Crystal record: La2Pd2Te (P4/mbm)

The starting structure is a calculated one from the Alexandria database (agm003008924).

Structure relaxed by PBEsol in the program VASP. Relaxed separately: the machine-learned potential MACE-MPA-0.

Computing times, on virtual CPUs of a shared Intel Xeon server
Method | k-points | One run
PBEsol (VASP) | 4×4×9 | 3.6 min on 2 CPUs
r2SCAN (VASP) | 4×4×9 | 6.2 min on 2 CPUs
mBEEF (VASP) | 4×4×9 | 7 min on 2 CPUs
MACE-MPA-0 | n/a | under 1 s on 1 CPU
One run is the wall time to compute the 10-atom cell from scratch, at fixed geometry with those k-points, plus any analysis of its bands, orbitals and charges, which differs between methods.

The density of states is a broadened average over interpolated bands, and can be 20% or more from the value at the Fermi level itself.

The crystal is tetragonal (P4/mbm). Its primitive cell in POSCAR format:
La2Pd2Te
1.0
7.8131 0 0
0 7.8131 0
0 0 3.9254
Pd Te La
4 2 4
Direct
0.377 0.877 0.5
0.623 0.123 0.5
0.123 0.377 0.5
0.877 0.623 0.5
0 0 0.5
0.5 0.5 0.5
0.1789 0.6789 0
0.8211 0.3211 0
0.3211 0.1789 0
0.6789 0.8211 0

Property | Method and value
Formation energy (eV/atom) | PBEsol gives −1.048, MACE-MPA-0 gives −1.049
Volume per atom (Å³) | PBEsol gives 23.96, MACE-MPA-0 gives 25.70
Bulk modulus (GPa) | MACE-MPA-0 gives 57
Density of states at E_F (states/eV per atom) | PBEsol gives 0.34
Highest phonon at Γ (cm⁻¹) | PBEsol gives 167, MACE-MPA-0 gives 149

It has no band gap in PBEsol.

At 0 K, PBEsol finds no imaginary vibration at the zone centre.